Crystal record: TaNb2Ru3GeSi2 (Amm2)

This crystal was modelled from Hf3Ru3GeSi2 (P-62m) by replacing Hf by Ta, then replacing 66.7% of the Ta by Nb in an ordered pattern.

How was it computed?
Structure relaxed by r2SCAN in our DFT code. Also run on that structure: the hybrid HSE06 (our DFT code). Relaxed separately: PBEsol (our DFT code) and the machine-learned potential PET-MAD-S 1.6.

Computing times, on virtual CPUs of a shared AMD EPYC server
Method | k-points | One run
r2SCAN (our DFT code) | 6×6×9 | 1.9 min on 1 CPU
r2SCAN (GPAW) | 6×6×9 | not given
PBEsol (our DFT code) | 6×6×9 | 83 s on 1 CPU
HSE06 (our DFT code) | 6×6×9 | 65 s on 8 CPUs
PET-MAD-S 1.6 | n/a | under 1 s on 1 CPU
One run is the wall time to compute the 9-atom cell from scratch, at fixed geometry with those k-points, plus any analysis of its bands, orbitals and charges, which differs between methods.

A machine-learned potential finds that this structure, once disturbed, distorts and gains at least 15 meV per atom. HSE06 tends to make a metal's bands too wide and its moments too large, so a GGA is often nearer to measurement. The density of states is a broadened average over interpolated bands, and can be 20% or more from the value at the Fermi level itself.

Where are the atoms?
data_TaNb2Ru3GeSi2
_symmetry_space_group_name_H-M 'Amm2'
_symmetry_Int_Tables_number 38
_cell_length_a 3.85
_cell_length_b 11.017
_cell_length_c 6.339
_cell_angle_alpha 90
_cell_angle_beta 90
_cell_angle_gamma 90
loop_
_atom_site_label
_atom_site_fract_x
_atom_site_fract_y
_atom_site_fract_z
Si1 0.5 0.1673 0.5
Ge1 0 0 0.9991
Ru1 0.5 0 0.7451
Ru2 0.5 0.1254 0.1266
Ta1 0 0 0.4297
Nb1 0 0.286 0.2865

What is known of its stability?
At 0 K, PBEsol finds it unstable, with imaginary vibration at the zone centre (down to 40i cm⁻¹).

What does the calculation predict?
Formation energy (eV/atom): r2SCAN gives −0.592, PBEsol gives −0.586, PET-MAD-S 1.6 gives −0.593
Volume per atom (Å³): r2SCAN gives 14.94, PBEsol gives 14.73, PET-MAD-S 1.6 gives 14.90
Density of states within 0.4 eV of E_F (states/eV per atom): r2SCAN gives 0.62, HSE06 gives 0.43, PBEsol gives 0.67

It has no band gap in r2SCAN, and the states at the Fermi level are mainly Ru d and Nb d. It has none in HSE06 either.